Tetragonal CaYIr2 from first principles

CaYIr2 was built from CaYPt2 (P4/mmm) by replacing Pt by Ir.

We optimised the atoms and lattice with plane-wave r2SCAN in our DFT code, keeping the symmetry. We then ran RPA@r2SCAN (VASP) on the result. For comparison we relaxed it with the hybrid HSE06 (our DFT code) and PBEsol (our DFT code).

Computing times, on virtual CPUs of a shared Intel Xeon server
Method | k-points | One run
r2SCAN (our DFT code) | 11×11×6 | 85 s on 1 CPU
r2SCAN (VASP) | 11×11×6 | not given
PBEsol (our DFT code) | 11×11×6 | 75 s on 1 CPU
r2SCAN+rVV10 (our DFT code) | 11×11×6 | 1.9 min on 2 CPUs
HSE06 (our DFT code) | 9×9×5 | 1.9 min on 4 CPUs
RPA@r2SCAN (VASP) | n/a | not given
One run is the wall time to compute the 4-atom cell from scratch, at fixed geometry with those k-points, plus any analysis of its bands, orbitals and charges, which differs between methods. The RPA's time for a cell covers about twenty starts of its program, on the primitive cell and several k-meshes, which count as one run.

The RPA's numerical error is about 5 meV per atom in a crystal with a clear gap and 15 in one without, or at times three times that, so it doesn't resolve smaller differences. The Fermi velocity is from interpolated bands, which at times puts it 10 to 20% too low. HSE06 tends to make a metal's bands too wide and its moments too large, so a GGA is often nearer to measurement. The density of states is a broadened average over interpolated bands, and can be 20% or more from the value at the Fermi level itself.

The crystal is tetragonal (P4/mmm). Its primitive cell in extended XYZ format, in Å:
4
Lattice="0 3.3842 0 0 0 3.3842 6.8908 0 0" pbc="T T T"
Ca 0 0 0
Y 3.445 0 0
Ir 1.803 1.692 1.692
Ir 5.088 1.692 1.692

At 0 K, r2SCAN finds no imaginary vibration at the zone centre.

Property | r2SCAN | HSE06 | PBEsol | RPA@r2SCAN
Formation energy (eV/atom) | −0.525 | −0.509 | −0.401 | −0.449
Volume per atom (Å³) | 19.73 | 19.64 | 19.18 | n/a
Bulk modulus (GPa) | n/a | 108 | 111 | n/a
Density of states at E_F (states/eV per atom) | 0.47 | 0.42 | 0.48 | n/a
Shear modulus (GPa) | n/a | 51 | 41 | n/a
Debye temperature from elasticity (K) | n/a | 266 | 240 | n/a
Highest phonon at Γ (cm⁻¹) | 259 | 275 | 261 | n/a
Mean Fermi velocity (10⁵ m/s) | 7.0 | 6.9 | 6.7 | n/a

It has no band gap in r2SCAN. It has none in HSE06 either. With 15×15×8 k-points in place of 11×11×6, r2SCAN gives a mean Fermi velocity of 8.0 × 10⁵ m/s.